Computed properties of Ir4Cu3 (R3)

This crystal was built from Pt4Cu3 (R3) by replacing Pt by Ir.

Method
Structure relaxed by r2SCAN in our DFT code. Relaxed separately: the hybrid HSE06 (our DFT code), PBEsol (our DFT code) and the machine-learned potential SevenNet-0.

Computing times, on virtual CPUs of a shared AMD EPYC server
Method | k-points | One run
r2SCAN (our DFT code) | 8×8×8 | 97 s on 1 CPU
PBEsol (our DFT code) | 8×8×8 | 56 s on 1 CPU
rMS-RPBEl (VASP) | 8×8×8 | not given
r2SCAN (our DFT code, second run) | 8×8×8 | 53 s on 1 CPU
HSE06 (our DFT code) | 7×7×7 | 62 s on 6 CPUs
SevenNet-0 | n/a | under 1 s on 1 CPU
One run is the wall time to compute the 7-atom cell from scratch, at fixed geometry with those k-points, plus any analysis of its bands, orbitals and charges, which differs between methods.

HSE06 tends to make a metal's bands too wide and its moments too large, so a GGA is often nearer to measurement. The density of states is a broadened average over interpolated bands, and can be 20% or more from the value at the Fermi level itself.

Structure
data_Ir4Cu3
_symmetry_space_group_name_H-M 'R3'
_symmetry_Int_Tables_number 146
_cell_length_a 6.999
_cell_length_b 6.999
_cell_length_c 6.548
_cell_angle_alpha 90
_cell_angle_beta 90
_cell_angle_gamma 120
loop_
_atom_site_label
_atom_site_fract_x
_atom_site_fract_y
_atom_site_fract_z
Cu1 0.233 0.0449 0.3269
Ir1 0 0 0.99
Ir2 0.0932 0.6194 0.3286

Properties
Property | Method and value
Formation energy (eV/atom) | r2SCAN gives 0.103, HSE06 gives 0.138, PBEsol gives 0.126, SevenNet-0 gives 0.163
Volume per atom (Å³) | r2SCAN gives 13.23, HSE06 gives 13.21, PBEsol gives 13.07, SevenNet-0 gives 13.56
Bulk modulus (GPa) | HSE06 gives 262, PBEsol gives 279, SevenNet-0 gives 221
Density of states at E_F (states/eV per atom) | r2SCAN gives 0.93, HSE06 gives 0.68, PBEsol gives 0.97
Shear modulus (GPa) | HSE06 gives 110, PBEsol gives 114, SevenNet-0 gives 47
Debye temperature from elasticity (K) | HSE06 gives 356, PBEsol gives 362, SevenNet-0 gives 237

It has no band gap in r2SCAN, and the states at the Fermi level are mainly Ir d. It has none in HSE06 either.

Stability
At 0 K, r2SCAN finds no imaginary vibration at the zone centre. In r2SCAN it is unstable against its elements.